Relaxed structures: Mg2Br3I

In Mg2Br3I, one Mg atom in 8 (next to 6 Br) was replaced by Na, Cu or Au. All runs used one cell of 24 atoms, in which the atoms and the lattice relaxed.

Na substituting for Mg (next to 6 Br) in Mg2Br3I (P3m1), 1 in 8, spin-polarized, relaxed in PBE+D3(BJ) (VASP):
{"group": "P3m1", "cell": {"a": 7.81, "c": 12.746}, "sites": [["Br", "1b", "1/3", "2/3", 0.3738], ["Br", "1b", "1/3", "2/3", 0.8854], ["Br", "1c", "2/3", "1/3", 0.1245], ["Br", "3d", 0.1764, 0.3528, 0.1247], ["Br", "3d", 0.3327, 0.1664, 0.3723], ["Br", "3d", 0.3539, 0.177, 0.8847], ["I", "1c", "2/3", "1/3", 0.6274], ["I", "3d", 0.1666, 0.3331, 0.6285], ["Mg", "1a", 0, 0, 0.4843], ["Mg", "3d", 0.0002, 0.5001, 0.0058], ["Mg", "3d", 0.5001, 0.0002, 0.4841], ["Na", "1a", 0, 0, 0.0049]]}

Cu substituting for Mg (next to 6 Br) in Mg2Br3I (P3m1), 1 in 8, spin-polarized, relaxed in PBE+D3(BJ) (VASP):
{"group": "P3m1", "cell": {"a": 7.745, "c": 12.76}, "sites": [["Br", "1b", "1/3", "2/3", 0.3711], ["Br", "1b", "1/3", "2/3", 0.8879], ["Br", "1c", "2/3", "1/3", 0.1224], ["Br", "3d", 0.1646, 0.3293, 0.1192], ["Br", "3d", 0.3296, 0.1648, 0.891], ["Br", "3d", 0.3336, 0.1668, 0.3714], ["Cu", "1a", 0, 0, 0.0052], ["I", "1c", "2/3", "1/3", 0.628], ["I", "3d", 0.1666, 0.3333, 0.6266], ["Mg", "1a", 0, 0, 0.486], ["Mg", "3d", 0.5, 0, 0.0054], ["Mg", "3d", 0.5, 0, 0.4862]]}

Au substituting for Mg (next to 6 Br) in Mg2Br3I (P3m1), 1 in 8, spin-polarized, relaxed in PBE+D3(BJ) (VASP) (doubtful):
{"group": "P3m1", "cell": {"a": 7.819, "c": 12.793}, "sites": [["Au", "1a", 0, 0, 0.0047], ["Br", "1b", "1/3", "2/3", 0.3732], ["Br", "1b", "1/3", "2/3", 0.888], ["Br", "1c", "2/3", "1/3", 0.1218], ["Br", "3d", 0.1721, 0.3443, 0.122], ["Br", "3d", 0.3333, 0.1667, 0.3727], ["Br", "3d", 0.3446, 0.1723, 0.8876], ["I", "1c", "2/3", "1/3", 0.6257], ["I", "3d", 0.1666, 0.3332, 0.6254], ["Mg", "1a", 0, 0, 0.487], ["Mg", "3d", 0.5, 0, 0.005], ["Mg", "3d", 0.5, 0.0001, 0.4871]]}
